Computed properties of Nb2WMoO8 (Cmm2)

Nb2WMoO8 was modelled from Nb2WRuO8 (Cmm2; itself made from RuO2 by substitution) by replacing Ru by Mo.

Structure relaxed by PBE in the program Quantum ESPRESSO. Relaxed separately: the machine-learned potential PET-OMat-S.

Computing times, on virtual CPUs of a shared server
Method | k-points | One run
PBE (Quantum ESPRESSO) | 7×7×6 | 3.4 min on 8 CPUs
TPSS (VASP) | 7×7×6 | not given
PET-OMat-S | n/a | under 1 s on 1 CPU
One run is the wall time to compute the 12-atom cell from scratch, at fixed geometry with those k-points, plus any analysis of its bands, orbitals and charges, which differs between methods.

The density of states is a broadened average over interpolated bands, and can be 20% or more from the value at the Fermi level itself.

The crystal is orthorhombic (Cmm2). Its primitive cell in POSCAR format:
Nb2WMoO8
1.0
0.0254 -4.9429 0
-4.9429 -0.0117 0
0 0 -5.719
O Nb Mo W
8 2 1 1
Direct
0.7947 0.7947 0.2477
0.2053 0.2053 0.2477
0.2815 0.7185 0.9881
0.7185 0.2815 0.9881
0.7777 0.7777 0.7515
0.2223 0.2223 0.7515
0.2952 0.7048 0.5071
0.7048 0.2952 0.5071
0.5 0.5 0.2362
0 0 0.5208
0 0 0.9854
0.5 0.5 0.7687

At 0 K, PET-OMat-S finds no imaginary vibration in a supercell of 48 atoms.

Property | Method and value
Formation energy (eV/atom) | PBE gives −2.192
Volume per atom (Å³) | PBE gives 11.64, PET-OMat-S gives 12.61
Bulk modulus (GPa) | PET-OMat-S gives 193
Density of states within 0.4 eV of E_F (states/eV per atom) | PBE gives 0.40

It has no band gap in PBE, and the states at the Fermi level are mainly Mo d and Nb d.